Relaxed structures: Hf5ZrCo4

Films of Hf5ZrCo4 with (110) faces were cut to different thicknesses. Each has the bulk's composition, and bare surfaces. Indices refer to the conventional cell of the ordered crystal (P4/mmm). The in-plane lattice was held at the bulk's, and all atoms relaxed.

The (110) surface of Hf5ZrCo4 (P4/mmm), 4.4 Å film, spin-polarized, relaxed in r2SCAN:
20
Lattice="17.0648 0 0 0 4.4942 0 0 0 15.2167" pbc="T T F"
Hf 0 2.247 6.482
Hf 3.127 2.247 6.483
Hf 6.244 2.247 6.539
Hf 10.821 2.247 6.539
Hf 13.938 2.247 6.483
Zr 8.532 0 6.642
Co 1.576 0 6.788
Co 4.735 0 6.764
Co 12.33 0 6.764
Co 15.489 0 6.788
Co 1.576 2.247 8.429
Co 15.489 2.247 8.429
Co 4.735 2.247 8.452
Co 12.33 2.247 8.452
Zr 8.532 2.247 8.575
Hf 0 0 8.734
Hf 3.127 0 8.734
Hf 6.244 0 8.678
Hf 10.821 0 8.678
Hf 13.938 0 8.734

The (110) surface of Hf5ZrCo4 (P4/mmm), 4.4 Å film, spin-polarized, relaxed in PBEsol:
20
Lattice="16.6421 0 0 0 4.4335 0 0 0 15.2167" pbc="T T F"
Hf 0 2.217 6.482
Hf 3.068 2.217 6.482
Hf 6.121 2.217 6.52
Hf 10.521 2.217 6.52
Hf 13.574 2.217 6.482
Zr 8.321 0 6.655
Co 1.54 0 6.797
Co 4.632 0 6.791
Co 12.01 0 6.791
Co 15.103 0 6.797
Co 1.54 2.217 8.42
Co 4.632 2.217 8.426
Co 12.01 2.217 8.426
Co 15.103 2.217 8.42
Zr 8.321 2.217 8.562
Hf 0 0 8.735
Hf 3.068 0 8.735
Hf 6.121 0 8.697
Hf 10.521 0 8.697
Hf 13.574 0 8.735

The (110) surface of Hf5ZrCo4 (P4/mmm), 6.7 Å film, spin-polarized, relaxed in r2SCAN:
30
Lattice="17.0648 0 0 0 4.4942 0 0 0 17.4334" pbc="T T F"
Hf 3.104 2.247 6.438
Hf 13.961 2.247 6.438
Hf 0 2.247 6.451
Zr 8.532 0 6.599
Hf 6.202 2.247 6.564
Hf 10.863 2.247 6.564
Co 1.572 0 6.697
Co 4.728 0 6.666
Co 12.336 0 6.666
Co 15.493 0 6.697
Hf 0 0 8.717
Hf 3.135 0 8.717
Hf 6.327 0 8.717
Hf 10.737 0 8.717
Hf 13.93 0 8.717
Co 1.578 2.247 8.717
Co 4.672 2.247 8.717
Zr 8.532 2.247 8.717
Co 12.393 2.247 8.717
Co 15.487 2.247 8.717
Co 1.572 0 10.737
Co 15.493 0 10.737
Co 4.728 0 10.767
Zr 8.532 0 10.834
Co 12.336 0 10.767
Hf 6.202 2.247 10.87
Hf 10.863 2.247 10.87
Hf 0 2.247 10.982
Hf 3.104 2.247 10.996
Hf 13.961 2.247 10.996

The (110) surface of Hf5ZrCo4 (P4/mmm), 6.7 Å film, spin-polarized, relaxed in PBEsol:
30
Lattice="16.6421 0 0 0 4.4335 0 0 0 17.4334" pbc="T T F"
Hf 0 2.217 6.473
Hf 3.026 2.217 6.461
Hf 13.616 2.217 6.461
Zr 8.321 0 6.623
Hf 6.022 2.217 6.576
Hf 10.62 2.217 6.576
Co 1.527 0 6.727
Co 4.597 0 6.725
Co 12.045 0 6.725
Co 15.115 0 6.727
Hf 0 0 8.717
Hf 3.064 0 8.717
Hf 6.18 0 8.717
Hf 10.463 0 8.717
Hf 13.578 0 8.717
Co 1.538 2.217 8.717
Co 4.538 2.217 8.717
Zr 8.321 2.217 8.717
Co 12.104 2.217 8.717
Co 15.104 2.217 8.717
Co 1.527 0 10.707
Co 4.597 0 10.708
Co 12.045 0 10.708
Co 15.115 0 10.707
Zr 8.321 0 10.811
Hf 6.022 2.217 10.857
Hf 10.62 2.217 10.857
Hf 0 2.217 10.961
Hf 3.026 2.217 10.973
Hf 13.616 2.217 10.973

The (110) surface of Hf5ZrCo4 (P4/mmm), 8.9 Å film, spin-polarized, relaxed in r2SCAN:
40
Lattice="17.0648 0 0 0 4.4942 0 0 0 19.65" pbc="T T F"
Hf 0 2.247 6.442
Hf 3.13 2.247 6.435
Hf 13.934 2.247 6.435
Zr 8.532 0 6.525
Hf 6.219 2.247 6.515
Hf 10.846 2.247 6.515
Co 1.578 0 6.711
Co 4.752 0 6.686
Co 12.313 0 6.686
Co 15.487 0 6.711
Co 1.577 2.247 8.643
Co 4.72 2.247 8.649
Zr 8.532 2.247 8.625
Co 12.345 2.247 8.649
Co 15.488 2.247 8.643
Hf 0 0 8.703
Hf 3.156 0 8.701
Hf 6.359 0 8.693
Hf 10.705 0 8.693
Hf 13.909 0 8.701
Hf 0 2.247 10.947
Hf 3.156 2.247 10.949
Hf 13.909 2.247 10.949
Co 1.577 0 11.007
Co 4.72 0 11.001
Zr 8.532 0 11.025
Co 12.345 0 11.001
Co 15.488 0 11.007
Hf 6.359 2.247 10.957
Hf 10.705 2.247 10.957
Co 1.578 2.247 12.939
Co 15.487 2.247 12.939
Co 4.752 2.247 12.964
Co 12.313 2.247 12.964
Hf 6.219 0 13.135
Hf 10.846 0 13.135
Zr 8.532 2.247 13.125
Hf 0 0 13.208
Hf 3.13 0 13.215
Hf 13.934 0 13.215

The (110) surface of Hf5ZrCo4 (P4/mmm), 8.9 Å film, spin-polarized, relaxed in PBEsol:
40
Lattice="16.6421 0 0 0 4.4335 0 0 0 19.65" pbc="T T F"
Hf 0 2.217 6.495
Hf 3.049 2.217 6.47
Hf 6.058 2.217 6.542
Hf 10.584 2.217 6.542
Hf 13.593 2.217 6.47
Zr 8.321 0 6.578
Co 4.62 0 6.738
Co 12.022 0 6.738
Co 1.534 0 6.773
Co 15.109 0 6.773
Co 1.542 2.217 8.642
Co 4.567 2.217 8.592
Co 12.075 2.217 8.592
Co 15.1 2.217 8.642
Hf 0 0 8.736
Hf 3.097 0 8.727
Hf 6.197 0 8.711
Hf 10.445 0 8.711
Hf 13.545 0 8.727
Zr 8.321 2.217 8.669
Hf 0 2.217 10.914
Hf 3.097 2.217 10.924
Hf 6.197 2.217 10.939
Hf 10.445 2.217 10.939
Hf 13.545 2.217 10.924
Co 1.542 0 11.008
Zr 8.321 0 10.981
Co 15.1 0 11.008
Co 4.567 0 11.058
Co 12.075 0 11.058
Co 1.534 2.217 12.877
Co 4.62 2.217 12.912
Co 12.022 2.217 12.912
Co 15.109 2.217 12.877
Hf 6.058 0 13.108
Hf 10.584 0 13.108
Zr 8.321 2.217 13.072
Hf 0 0 13.155
Hf 3.049 0 13.18
Hf 13.593 0 13.18
